W2RuPt3Ni2 (Fmmm)

W2RuPt3Ni2 was built from WRu2Ni (P4/mmm) by replacing 75% of the Ru by Pt in an ordered pattern.

r2SCAN: meta-GGA DFT (our DFT code), gave the structure
PBEsol: plane-wave DFT (our DFT code), relaxed for itself
PET-OMat-S: machine-learned potential, relaxed for itself

Computing times, on virtual CPUs of a shared AMD EPYC server
Method | k-points | One run
r2SCAN (our DFT code) | 10×10×10 | 2.3 min on 1 CPU
PBEsol (our DFT code) | 10×10×10 | 83 s on 1 CPU
r2SCAN-L (VASP) | 10×10×10 | not given
PET-OMat-S | n/a | under 1 s on 1 CPU
One run is the wall time to compute the 8-atom cell from scratch, at fixed geometry with those k-points, plus any analysis of its bands, orbitals and charges, which differs between methods.

A machine-learned potential finds that this structure, once disturbed, distorts and gains at least 6 meV per atom. The properties listed below are for a state with no moment on Ni. The density of states is a broadened average over interpolated bands, and can be 20% or more from the value at the Fermi level itself.

Orthorhombic, Fmmm (No. 69), with a = 7.538 Å, b = 7.543 Å, c = 7.857 Å
Ni 8d (1/4, 0, 1/4)
Pt 8c (0, 1/4, 1/4), 4a (0, 0, 0)
Ru 4b (0, 0, 1/2)
W 8e (1/4, 1/4, 0)

Property | Method and value
Formation energy (eV/atom) | r2SCAN gives −0.033, PBEsol gives −0.072, PET-OMat-S gives −0.073
Volume per atom (Å³) | r2SCAN gives 13.96, PBEsol gives 13.79, PET-OMat-S gives 14.27
Bulk modulus (GPa) | PBEsol gives 301, PET-OMat-S gives 264
Density of states within 0.4 eV of E_F (states/eV per atom) | r2SCAN gives 1.01, PBEsol gives 1.06
Shear modulus (GPa) | PBEsol gives 116, PET-OMat-S gives 101
Debye temperature from elasticity (K) | PBEsol gives 358, PET-OMat-S gives 334

It has no band gap in r2SCAN, and the states at the Fermi level are mainly W d and Ni d.

At 0 K, r2SCAN finds it unstable, with imaginary vibration at the zone centre (down to 30i cm⁻¹).